Relaxed structures: La2Cu2O5

In La2Cu2O5, one Cu atom in 8 was replaced by Co or Cd. All runs used one cell of 36 atoms, in which the atoms and the lattice relaxed.

La2Cu2O5 (Pbam), relaxed in r2SCAN+rVV10:
{"group": "Pbam", "cell": {"a": 5.412, "b": 10.454, "c": 3.879}, "sites": [["Cu", "4h", 0.2037, 0.6049, 0.5], ["La", "4g", 0.1952, 0.8619, 0], ["O", "2b", 0, 0, 0.5], ["O", "4g", 0.2087, 0.6038, 0], ["O", "4h", 0.0745, 0.2848, 0.5]]}

Co substituting for Cu in La2Cu2O5 (Pbam), 1 in 8, spin-polarized, relaxed in r2SCAN:
36
Lattice="-5.4765 -0.0189 3.8921 5.4765 0.0189 3.8921 0.0365 10.49 0" pbc="T T T"
O -0.006 0.001 1.946
Cu -1.616 1.096 1.946
O 2.301 2.306 1.946
O -0.431 3.023 1.946
Co 1.167 4.072 1.946
O -2.702 5.24 1.946
Cu -1.095 6.345 1.946
O 0.466 7.436 1.946
O -2.282 8.276 1.946
Cu 1.637 9.39 1.946
O -1.587 1.084 3.9
O 3.889 1.103 3.884
La -4.418 1.422 3.874
La 1.059 1.441 3.91
La -1.667 3.798 3.898
La 3.81 3.817 3.886
O -4.27 4.146 3.888
O 1.206 4.165 3.896
O -1.145 6.333 3.889
O 4.331 6.352 3.895
La -3.766 6.681 3.888
La 1.71 6.7 3.896
La -1.034 9.039 3.896
La 4.442 9.057 3.888
O -3.883 9.394 3.891
O 1.593 9.413 3.893
O -0.01 0.003 5.838
Cu -1.626 1.13 5.838
O 2.302 2.187 5.838
O -0.404 3.012 5.838
Cu 1.146 4.144 5.838
O -2.687 5.233 5.838
Cu -1.091 6.344 5.838
O 0.453 7.461 5.838
O -2.286 8.283 5.838
Cu 1.638 9.386 5.838

Co substituting for Cu in La2Cu2O5 (Pbam), 1 in 8, spin-polarized, relaxed in PBEsol (doubtful):
36
Lattice="-5.3683 0.0005 3.8623 5.3683 -0.0005 3.8623 -0.0009 10.4066 0" pbc="T T T"
O 0.006 0.017 1.931
Cu -1.631 1.079 1.931
O 2.237 2.417 1.931
O -0.371 2.963 1.931
Co 1.133 4.002 1.931
O -2.674 5.194 1.931
O 2.653 5.218 1.931
Cu -1.077 6.282 1.931
O 0.414 7.45 1.931
O -2.266 8.151 1.931
Cu 1.612 9.334 1.931
O 3.762 1.077 3.849
La -4.339 1.418 3.834
O 1.158 4.128 3.801
O -1.606 1.078 3.875
La 1.03 1.417 3.891
La -1.65 3.776 3.862
La 3.719 3.776 3.863
O -4.211 4.128 3.923
O -1.099 6.266 3.862
O 4.269 6.266 3.863
La -3.732 6.635 3.872
La 1.636 6.635 3.853
La -1.049 8.972 3.868
La 4.319 8.971 3.856
O -3.811 9.33 3.863
O 1.557 9.33 3.861
O 0.034 0.009 5.793
Cu -1.652 1.114 5.793
O 2.272 2.29 5.793
O -0.422 2.925 5.793
Cu 1.069 4.096 5.793
Cu -1.065 6.261 5.793
O 0.411 7.441 5.793
O -2.262 8.155 5.793
Cu 1.61 9.311 5.793

Co substituting for Cu in La2Cu2O5 (Pbam), 1 in 8, spin-polarized, relaxed in r2SCAN+rVV10:
36
Lattice="-5.4456 -0.0194 3.8784 5.4456 0.0194 3.8784 0.0375 10.4464 0" pbc="T T T"
O -0.008 0 1.939
Cu -1.62 1.083 1.939
O 2.289 2.317 1.939
O -0.423 2.985 1.939
Co 1.148 4.068 1.939
O -2.684 5.214 1.939
Cu -1.074 6.309 1.939
O 0.461 7.429 1.939
O -2.27 8.217 1.939
Cu 1.641 9.36 1.939
O -1.594 1.077 3.887
O 3.852 1.096 3.87
La -4.401 1.424 3.861
La 1.045 1.443 3.896
La -1.662 3.775 3.883
La 3.784 3.795 3.874
O -4.263 4.133 3.875
O 1.183 4.152 3.881
O -1.122 6.303 3.875
O 4.324 6.322 3.881
La -3.737 6.659 3.874
La 1.709 6.679 3.882
La -1.021 8.994 3.882
La 4.425 9.014 3.875
O -3.845 9.358 3.878
O 1.601 9.377 3.879
O -0.011 0.003 5.818
Cu -1.631 1.116 5.818
O 2.293 2.204 5.818
O -0.4 2.977 5.818
Cu 1.126 4.136 5.818
O -2.672 5.211 5.818
Cu -1.07 6.308 5.818
O 0.45 7.452 5.818
O -2.274 8.224 5.818
Cu 1.643 9.356 5.818

Cd substituting for Cu in La2Cu2O5 (Pbam), 1 in 8, relaxed in r2SCAN:
36
Lattice="-5.597 -0.0802 3.8947 5.597 0.0802 3.8947 0.1563 10.4446 0" pbc="T T T"
Cu -1.673 1.014 1.947
O 2.352 2.274 1.947
O -0.565 2.896 1.947
Cd 0.953 4.391 1.947
O -2.657 5.218 1.947
Cu -1.005 6.299 1.947
O 0.641 7.321 1.947
O -2.232 8.198 1.947
Cu 1.778 9.379 1.947
O 0.127 10.397 1.947
O -4.221 4.09 3.783
O -1.611 1.032 3.908
O 3.986 1.112 3.882
La -4.553 1.38 3.881
La 1.044 1.46 3.908
La -1.772 3.689 3.929
La 3.825 3.769 3.861
O -1.093 6.303 3.902
O 4.504 6.383 3.888
La -3.625 6.703 3.855
La 1.972 6.783 3.935
La -0.889 8.976 3.91
La 4.708 9.056 3.879
O -3.883 9.301 3.892
O 1.714 9.381 3.898
O 1.376 4.17 4.006
Cu -1.667 1.07 5.842
O 2.307 2.087 5.842
O -0.384 2.979 5.842
Cu 1.21 4.178 5.842
O -2.568 5.239 5.842
Cu -0.976 6.295 5.842
O 0.543 7.441 5.842
O -2.215 8.288 5.842
Cu 1.791 9.386 5.842
O 0.133 10.431 5.842

Cd substituting for Cu in La2Cu2O5 (Pbam), 1 in 8, relaxed in PBEsol:
36
Lattice="-5.5515 -0.0756 3.8687 5.5515 0.0756 3.8687 0.1479 10.3436 0" pbc="T T T"
Cu -1.681 0.992 1.934
O 2.323 2.264 1.934
O -0.563 2.841 1.934
Cd 0.907 4.373 1.934
O -2.643 5.165 1.934
Cu -0.997 6.244 1.934
O 0.635 7.279 1.934
O -2.206 8.1 1.934
Cu 1.777 9.295 1.934
O 0.12 10.295 1.934
La 3.781 3.723 3.836
O -4.193 4.055 3.763
La -3.589 6.641 3.83
O -1.598 1.02 3.881
O 3.953 1.096 3.856
La -4.53 1.374 3.859
La 1.021 1.449 3.878
La -1.771 3.647 3.902
O -1.088 6.237 3.874
O 4.463 6.313 3.864
La 1.962 6.717 3.907
La -0.872 8.886 3.884
La 4.68 8.962 3.853
O -3.851 9.218 3.866
O 1.7 9.293 3.871
O 1.359 4.13 3.975
Cu -1.671 1.05 5.803
O 2.28 2.096 5.803
O -0.391 2.933 5.803
Cu 1.177 4.144 5.803
O -2.553 5.182 5.803
Cu -0.956 6.226 5.803
O 0.546 7.388 5.803
O -2.191 8.185 5.803
Cu 1.794 9.306 5.803
O 0.127 10.332 5.803

Cd substituting for Cu in La2Cu2O5 (Pbam), 1 in 8, relaxed in r2SCAN+rVV10:
36
Lattice="-5.5408 -0.0789 3.888 5.5408 0.0789 3.888 0.1528 10.4156 0" pbc="T T T"
Cu -1.671 1.007 1.944
O 2.329 2.296 1.944
O -0.55 2.859 1.944
Cd 0.933 4.382 1.944
O -2.632 5.198 1.944
Cu -0.989 6.283 1.944
O 0.626 7.343 1.944
O -2.209 8.15 1.944
Cu 1.771 9.354 1.944
O 0.125 10.371 1.944
O -4.204 4.081 3.776
La -3.601 6.68 3.85
O -1.622 1.026 3.9
O 3.919 1.105 3.876
La -4.501 1.376 3.878
La 1.04 1.455 3.898
La -1.748 3.68 3.92
La 3.792 3.758 3.856
O -1.058 6.279 3.894
O 4.482 6.358 3.882
La 1.94 6.758 3.926
La -0.89 8.952 3.902
La 4.651 9.031 3.874
O -3.819 9.278 3.885
O 1.722 9.357 3.891
O 1.337 4.16 4
Cu -1.661 1.065 5.832
O 2.286 2.12 5.832
O -0.385 2.948 5.832
Cu 1.183 4.167 5.832
O -2.544 5.222 5.832
Cu -0.955 6.274 5.832
O 0.54 7.444 5.832
O -2.192 8.233 5.832
Cu 1.785 9.364 5.832
O 0.131 10.404 5.832
